Relaxed structures: FeSi

In FeSi, one Fe atom in 16 was replaced by Na or Ir. All runs used one cell of 32 atoms, in which the atoms and the lattice relaxed.

Na substituting for Fe in FeSi (P213), 1 in 16, spin-polarized, relaxed in r2SCAN (doubtful: the cells may be in different spin or electronic states, so their differences needn't come from the stated change):
{"group": "R3", "cell": {"a": 12.632, "c": 7.76}, "sites": [["Fe", "9b", 0.0441, 0.7014, 0.1992], ["Fe", "9b", 0.0486, 0.202, 0.1968], ["Fe", "9b", 0.1336, 0.0152, 0.8669], ["Fe", "9b", 0.1624, 0.4529, 0.2124], ["Fe", "9b", 0.1677, 0.3403, 0.7168], ["Na", "3a", 0, 0, 0.4195], ["Si", "3a", 0, 0, 0.0987], ["Si", "9b", 0.0132, 0.5049, 0.0919], ["Si", "9b", 0.0147, 0.3829, 0.6401], ["Si", "9b", 0.0227, 0.872, 0.6507], ["Si", "9b", 0.0369, 0.8159, 0.9666], ["Si", "9b", 0.1889, 0.7229, 0.9524]]}

Na substituting for Fe in FeSi (P213), 1 in 16, spin-polarized, relaxed in PBEsol (doubtful):
{"group": "R3", "cell": {"a": 12.505, "c": 7.738}, "sites": [["Fe", "9b", 0.0454, 0.7033, 0.202], ["Fe", "9b", 0.0468, 0.2026, 0.1943], ["Fe", "9b", 0.1296, 0.0079, 0.8709], ["Fe", "9b", 0.1595, 0.4545, 0.2103], ["Fe", "9b", 0.1659, 0.3346, 0.7181], ["Na", "3a", 0, 0, 0.4084], ["Si", "3a", 0, 0, 0.0914], ["Si", "9b", 0.0072, 0.502, 0.0885], ["Si", "9b", 0.0188, 0.3833, 0.6359], ["Si", "9b", 0.0213, 0.8781, 0.6506], ["Si", "9b", 0.0292, 0.8106, 0.9696], ["Si", "9b", 0.1872, 0.7261, 0.9599]]}

Ir substituting for Fe in FeSi (P213), 1 in 16, spin-polarized, relaxed in r2SCAN (doubtful: the cells may be in different spin or electronic states, so their differences needn't come from the stated change):
{"group": "R3", "cell": {"a": 12.601, "c": 7.744}, "sites": [["Fe", "9b", 0.0461, 0.2078, 0.202], ["Fe", "9b", 0.0464, 0.7051, 0.2039], ["Fe", "9b", 0.1312, 0.0094, 0.8691], ["Fe", "9b", 0.1532, 0.4506, 0.2045], ["Fe", "9b", 0.1664, 0.3344, 0.7241], ["Ir", "3a", 0, 0, 0.3838], ["Si", "3a", 0, 0, 0.078], ["Si", "9b", 0.0188, 0.8815, 0.6408], ["Si", "9b", 0.0217, 0.3853, 0.6297], ["Si", "9b", 0.0296, 0.8118, 0.9673], ["Si", "9b", 0.1651, 0.8305, 0.4311], ["Si", "9b", 0.1836, 0.7233, 0.9735]]}

Ir substituting for Fe in FeSi (P213), 1 in 16, spin-polarized, relaxed in PBEsol (doubtful):
{"group": "R3", "cell": {"a": 12.521, "c": 7.676}, "sites": [["Fe", "9b", 0.0457, 0.2062, 0.2028], ["Fe", "9b", 0.0461, 0.7041, 0.2042], ["Fe", "9b", 0.1302, 0.0079, 0.8701], ["Fe", "9b", 0.158, 0.4537, 0.2061], ["Fe", "9b", 0.1665, 0.8329, 0.7201], ["Ir", "3a", 0, 0, 0.3844], ["Si", "3a", 0, 0, 0.079], ["Si", "9b", 0.0008, 0.5003, 0.0909], ["Si", "9b", 0.0222, 0.8827, 0.6424], ["Si", "9b", 0.0231, 0.3853, 0.6356], ["Si", "9b", 0.0295, 0.8109, 0.971], ["Si", "9b", 0.1858, 0.7254, 0.9689]]}
